Pd2AuAgSn4 (P-3m1)

The starting structure is that of PdAuSn2 (P-3m1), with 1/2 of the Au replaced by Ag in one ordered arrangement.

We optimised the atoms and lattice with plane-wave r2SCAN in our DFT code, keeping the symmetry. For comparison we relaxed it with PBEsol (our DFT code) and the machine-learned potential SevenNet-l3i5.

Computing times, on virtual CPUs of a shared AMD EPYC server
Method | k-points | One run
r2SCAN (our DFT code) | 11×11×4 | 91 s on 2 CPUs
r2SCAN (VASP) | 11×11×4 | not given
PBEsol (our DFT code) | 11×11×4 | 71 s on 1 CPU
HSE06 (our DFT code) | 10×10×4 | 1.8 min on 12 CPUs
SevenNet-l3i5 | n/a | under 1 s on 1 CPU
One run is the wall time to compute the 8-atom cell from scratch, at fixed geometry with those k-points, plus any analysis of its bands, orbitals and charges, which differs between methods.

The density of states is a broadened average over interpolated bands, and can be 20% or more from the value at the Fermi level itself.

data_Pd2AuAgSn4
_symmetry_space_group_name_H-M 'P-3m1'
_symmetry_Int_Tables_number 164
_cell_length_a 4.191
_cell_length_b 4.191
_cell_length_c 11.254
_cell_angle_alpha 90
_cell_angle_beta 90
_cell_angle_gamma 120
loop_
_atom_site_label
_atom_site_fract_x
_atom_site_fract_y
_atom_site_fract_z
Pd1 0 0 0.2497
Ag1 0 0 0
Sn1 0.6667 0.3333 0.3672
Sn2 0.3333 0.6667 0.1372
Au1 0 0 0.5

Property | r2SCAN | PBEsol | SevenNet-l3i5
Formation energy (eV/atom) | −0.269 | −0.340 | −0.301
Volume per atom (Å³) | 21.40 | 20.94 | 22.25
Bulk modulus (GPa) | n/a | 101 | 75
Density of states at E_F (states/eV per atom) | 0.34 | 0.36 | n/a
Highest phonon at Γ (cm⁻¹) | n/a | 193 | 159

It has no band gap in r2SCAN. It has none in HSE06 either.

At 0 K, PBEsol finds no imaginary vibration at the zone centre.